Relaxed structures from a DFT study of C on F's site in AlF3 (R-3c)

They can include metastable forms and reference structures, such as a clean host or a free molecule. Learned potentials proposed many of the starting structures, and made any amorphous part.

A periodic cell (Al16CF47, charge -1, net moment 2 μB), relaxed in DD-RSH-CAM:
64
Lattice="-4.884 -8.4593 0 -9.768 0 0 -4.884 -2.8198 -8.323" pbc="T T T"
Al -9.778 -2.838 -8.315
F -13.604 -3.965 -7.486
F -11.126 -3.345 -7.36
F -14.393 -9.885 -7.265
F -9.45 -9.89 -7.263
F -16.013 -8.002 -7.283
F -11.114 -8.038 -7.304
F -13.571 -7.538 -7.282
F -8.696 -7.506 -7.314
F -11.886 -5.69 -7.312
F -7.038 -5.643 -7.28
F -8.66 -3.762 -7.277
F -6.236 -3.282 -7.281
Al -12.269 -4.277 -6.273
Al -14.664 -8.469 -6.218
Al -9.739 -8.458 -6.231
Al -7.305 -4.232 -6.239
F -13.274 -5.444 -5.271
F -10.811 -4.745 -5.26
F -10.824 -9.411 -5.197
F -13.261 -8.918 -5.208
F -14.988 -7.071 -5.179
F -10.104 -7.031 -5.227
F -8.377 -5.183 -5.196
F -5.94 -4.69 -5.208
C -12.726 -2.821 -5.203
F -7.587 -2.821 -5.203
F -15.695 -9.357 -5.145
F -8.39 -8.658 -5.135
Al -14.622 -5.644 -4.175
Al -9.78 -5.634 -4.188
Al -7.304 -1.411 -4.166
Al -7.385 -9.825 -4.132
F -11.921 -8.461 -3.124
F -7.003 -8.413 -3.093
F -13.579 -6.597 -3.092
F -8.686 -6.565 -3.124
F -11.129 -6.102 -3.123
F -6.23 -6.064 -3.102
F -9.509 -4.219 -3.139
F -4.566 -4.214 -3.141
F -6.235 -2.362 -3.125
F -8.66 -1.882 -3.129
F -11.125 -2.299 -3.046
F -3.837 -1.679 -2.92
Al -12.199 -7.05 -2.083
Al -7.319 -7.038 -2.077
Al -9.777 -2.805 -2.09
Al -4.865 -2.807 -2.082
F -10.833 -7.513 -1.06
F -5.961 -3.799 -1.074
F -8.413 -3.295 -1.051
F -10.077 -1.376 -1.096
F -13.283 -7.983 -1.047
F -8.413 -7.987 -1.031
F -5.961 -7.483 -1.008
F -12.468 -5.641 -1.042
F -7.619 -5.641 -1.042
F -10.833 -3.769 -1.022
F -3.515 -3.299 -1.036
F -5.194 -1.446 -0.988
Al -12.199 -4.233 0.001
Al -7.319 -4.244 -0.005
Al -9.749 -0.017 0

A periodic cell (Al16CF47, charge -2, net moment 1 μB), relaxed in DD-RSH-CAM:
64
Lattice="-4.884 -8.4593 0 -9.768 0 0 -4.884 -2.8198 -8.323" pbc="T T T"
F -13.593 -4.409 -7.529
F -9.588 -9.526 -7.407
F -8.507 -3.697 -7.351
Al -14.046 -2.744 -7.383
F -14.376 -9.867 -7.299
F -16.073 -7.977 -7.272
F -11.254 -7.983 -7.252
F -13.649 -7.483 -7.316
F -8.763 -7.275 -7.284
F -6.968 -5.591 -7.307
F -10.978 -3.461 -7.336
F -11.78 -5.756 -7.248
F -5.994 -3.221 -7.104
Al -14.684 -8.461 -6.258
Al -9.826 -8.289 -6.228
Al -12.22 -4.347 -6.232
Al -7.219 -4.196 -6.247
C -12.978 -2.671 -5.758
F -15.737 -9.399 -5.25
F -13.285 -8.898 -5.229
F -8.455 -8.544 -5.189
F -14.96 -7.089 -5.18
F -10.208 -6.921 -5.21
F -8.405 -5.117 -5.226
F -5.908 -4.724 -5.191
F -7.546 -2.787 -5.225
F -10.859 -9.294 -5.135
F -13.216 -5.432 -5.123
F -10.852 -4.649 -5.118
Al -7.485 -9.93 -4.373
Al -12.233 -9.847 -4.154
Al -14.63 -5.698 -4.129
Al -9.799 -5.611 -4.117
F -11.228 -2.466 -3.291
F -7.104 -8.509 -3.21
F -8.707 -6.592 -3.162
F -6.308 -6.068 -3.213
F -8.738 -1.915 -3.231
F -4.585 -4.258 -3.122
F -9.498 -4.242 -3.09
F -6.285 -2.373 -3.128
F -3.89 -1.831 -3.132
F -12.036 -8.5 -3.001
F -13.651 -6.657 -2.976
F -11.178 -6.146 -3.037
Al -7.29 -7.107 -2.13
Al -9.885 -2.773 -2.137
Al -4.891 -2.823 -2.117
Al -12.289 -7.094 -1.929
F -5.99 -7.408 -1.158
F -10.227 -1.451 -1.221
F -8.451 -7.99 -1.105
F -7.681 -5.619 -1.093
F -10.891 -3.844 -1.08
F -5.971 -3.782 -1.078
F -8.429 -3.279 -1.102
F -3.517 -3.255 -1.078
F -5.149 -1.424 -1.073
F -10.849 -7.511 -0.997
F -12.561 -5.636 -0.964
F -13.201 -8.016 -0.688
Al -7.38 -4.229 -0.053
Al -2.464 -4.179 0
Al -4.838 -0.023 -0.018

A periodic cell (Al16CF47, charge -3), relaxed in DD-RSH-CAM:
64
Lattice="-4.884 -8.4593 0 -9.768 0 0 -4.884 -2.8198 -8.323" pbc="T T T"
Al -7.366 -7.107 -8.257
Al -12.259 -7.016 -8.307
F -9.92 -9.639 -7.586
F -13.62 -4.379 -7.545
Al -14.139 -2.759 -7.541
F -8.537 -3.728 -7.368
F -14.328 -9.875 -7.266
F -16.006 -8.05 -7.281
F -11.396 -7.983 -7.285
F -13.726 -7.422 -7.343
F -10.976 -3.415 -7.332
F -8.61 -7.7 -7.16
F -7.063 -5.698 -7.222
F -11.842 -5.649 -7.205
F -6.067 -3.356 -7.224
Al -7.256 -4.217 -6.256
Al -14.619 -8.45 -6.246
Al -12.3 -4.111 -6.237
Al -9.233 -9.105 -6.093
C -13.111 -2.337 -5.916
F -7.506 -2.751 -5.287
F -15.63 -9.351 -5.155
F -13.208 -8.866 -5.237
F -14.898 -7.039 -5.212
F -10.206 -6.867 -5.197
F -8.446 -5.029 -5.209
F -5.945 -4.699 -5.188
F -10.741 -9.336 -5.103
F -13.265 -5.216 -5.106
F -10.949 -4.496 -5.086
F -8.337 -8.396 -4.826
Al -17.177 -9.913 -4.33
Al -12.159 -9.842 -4.189
Al -9.86 -5.616 -4.174
Al -14.643 -5.657 -4.14
F -6.332 -6.075 -3.277
F -11.187 -2.507 -3.334
F -8.681 -1.949 -3.262
F -7.017 -8.571 -3.059
F -8.728 -6.564 -3.141
F -9.528 -4.269 -3.078
F -6.234 -2.365 -3.135
F -11.995 -8.501 -3.027
F -13.641 -6.653 -3.039
F -11.215 -6.109 -3.027
F -4.616 -4.282 -3.047
F -3.78 -1.928 -3.041
Al -7.316 -7.061 -2.142
Al -9.853 -2.804 -2.14
Al -4.887 -2.833 -2.065
Al -12.282 -7.098 -1.98
F -5.969 -7.387 -1.253
F -10.199 -1.448 -1.272
F -8.445 -7.95 -1.073
F -7.689 -5.572 -1.142
F -10.949 -3.815 -1.057
F -6.02 -3.709 -1.063
F -8.452 -3.266 -1.089
F -5.132 -1.388 -1.082
F -10.853 -7.501 -0.999
F -12.564 -5.672 -0.99
F -3.607 -3.339 -0.922
F -13.233 -8.043 -0.805
Al -9.722 -8.455 -0.013

A periodic cell (Al16CF47, charge +2, atomic moments summing to 0.6 μB), relaxed in r2SCAN:
64
Lattice="-4.884 -8.4593 0 -9.768 0 0 -4.884 -2.8198 -8.323" pbc="T T T"
F -11.561 -5.745 -7.499
F -11.203 -8.15 -7.379
F -14.308 -9.929 -7.309
F -9.342 -9.835 -7.271
F -16.076 -8.052 -7.303
F -13.583 -7.411 -7.275
F -8.792 -7.322 -7.269
F -6.963 -5.577 -7.311
F -6.345 -3.096 -7.301
F -8.853 -3.865 -7.2
F -13.674 -3.776 -7.157
C -12.489 -3.458 -6.454
Al -14.679 -8.462 -6.273
Al -9.797 -8.412 -6.302
Al -7.292 -4.213 -6.215
Al -11.64 -5.196 -5.904
F -10.445 -6.659 -5.362
F -12.965 -2.698 -5.37
F -15.788 -9.569 -5.32
F -5.774 -4.604 -5.297
F -10.815 -9.342 -5.196
F -13.29 -8.846 -5.217
F -15.101 -7.096 -5.172
F -7.677 -2.816 -5.177
F -8.42 -8.659 -5.145
F -13.078 -5.674 -5.112
F -8.254 -5.304 -5.111
F -10.539 -4.342 -4.916
Al -12.226 -9.824 -4.155
Al -7.323 -9.735 -4.132
Al -14.662 -5.686 -4.145
Al -9.601 -5.558 -3.953
F -6.762 -8.391 -3.152
F -6.37 -5.881 -3.162
F -4.403 -4.201 -3.248
F -11.193 -2.443 -3.189
F -6.271 -2.398 -3.156
F -11.826 -8.4 -3.121
F -8.751 -6.85 -3.149
F -11.126 -5.973 -3.057
F -8.754 -1.727 -3.101
F -3.842 -1.709 -3.134
F -13.699 -6.695 -3.007
F -9.183 -4.22 -2.92
Al -7.261 -7.017 -2.135
Al -4.882 -2.84 -2.137
Al -12.219 -7.043 -2.031
Al -9.778 -2.743 -2.048
F -5.955 -3.978 -1.236
F -8.167 -8.184 -1.092
F -5.855 -7.221 -1.071
F -7.871 -5.69 -1.105
F -10.813 -3.807 -1.055
F -3.499 -3.18 -1.07
F -13.207 -8.123 -0.959
F -10.781 -7.485 -0.98
F -12.608 -5.641 -0.997
F -8.366 -3.078 -0.951
F -5.287 -1.428 -0.989
F -10.209 -1.321 -1.023
Al -9.57 -8.456 -0.129
Al -4.963 -8.333 -0.053
Al -7.351 -4.307 -0.143
Al -2.458 -4.187 -0.011

A periodic cell (Al16CF47, charge +2, atomic moments summing to 0.6 μB), relaxed in r2SCAN:
64
Lattice="-4.884 -8.4593 0 -9.768 0 0 -4.884 -2.8198 -8.323" pbc="T T T"
Al -7.397 -7.081 -8.291
Al -4.896 -2.816 -8.275
F -14.185 -9.775 -7.469
F -11.325 -8.237 -7.318
F -8.84 -7.413 -7.26
F -13.655 -7.253 -7.342
F -11.644 -5.75 -7.339
F -6.996 -5.649 -7.301
F -8.763 -3.838 -7.308
F -9.336 -9.878 -7.206
F -16.167 -8.133 -7.193
F -13.559 -3.84 -7.225
F -11.177 -3.164 -7.231
F -6.3 -3.181 -7.236
Al -14.596 -8.396 -6.384
Al -12.113 -4.402 -6.373
Al -9.918 -8.455 -6.299
Al -7.37 -4.239 -6.251
F -15.455 -9.667 -5.411
F -13.195 -8.782 -5.295
F -10.808 -9.554 -5.197
F -15.03 -7.083 -5.201
F -10.259 -7.053 -5.228
F -8.418 -5.284 -5.23
F -13.205 -5.198 -5.225
F -5.947 -4.61 -5.222
F -7.822 -2.833 -5.176
F -8.452 -8.828 -5.079
F -10.847 -4.498 -5.121
C -3.251 -1.554 -4.375
Al -12.264 -9.87 -4.22
Al -4.894 -5.614 -4.193
Al -9.765 -5.678 -4.137
Al -11.089 -1.42 -3.819
F -9.224 -1.724 -3.278
F -4.149 -1.522 -3.292
F -8.669 -6.798 -3.215
F -4.49 -4.103 -3.238
F -11.969 -8.523 -3.114
F -13.638 -6.627 -3.137
F -11.172 -6.045 -3.105
F -6.294 -5.935 -3.099
F -6.478 -2.478 -3.063
F -6.509 -8.398 -3.023
F -9.304 -4.294 -3.039
F -11.279 -2.801 -2.833
Al -12.258 -7.059 -2.075
Al -7.291 -7.016 -2.064
Al -4.997 -2.89 -2.052
Al -9.756 -3.008 -1.872
F -8.326 -8.18 -1.155
F -10.828 -7.471 -1.073
F -7.859 -5.635 -1.089
F -5.884 -4.047 -1.074
F -3.48 -3.187 -1.109
F -8.212 -3.094 -1.07
F -13.296 -8.117 -1.047
F -12.653 -5.656 -1.022
F -10.162 -1.485 -0.968
F -5.319 -1.462 -1.046
F -5.933 -7.344 -0.927
F -10.705 -4.044 -0.844
Al -9.749 -8.451 -0.053
Al -7.322 -4.299 -0.057
